Relaxed structures: B2NP

In B2NP, every B atom was replaced by Al or Ga. Each began in the structure of B2NP, and the atoms and the lattice relaxed within its symmetry.

B2NP (P-6m2), unstable to distortion according to a learned potential, relaxed in PBE+D3(BJ) (Quantum ESPRESSO):
{"group": "P-6m2", "cell": {"a": 2.911, "c": 7.156}, "sites": [["B", "1b", 0, 0, 0.5], ["B", "1e", "2/3", "1/3", 0], ["N", "1a", 0, 0, 0], ["P", "1d", "1/3", "2/3", 0.5]]}

Ga2NP (P-6m2), unstable to distortion according to a learned potential, relaxed in PBE+D3(BJ) (Quantum ESPRESSO) (doubtful):
{"group": "P-6m2", "cell": {"a": 3.677, "c": 5.688}, "sites": [["Ga", "1b", 0, 0, 0.5], ["Ga", "1e", "2/3", "1/3", 0], ["N", "1a", 0, 0, 0], ["P", "1d", "1/3", "2/3", 0.5]]}
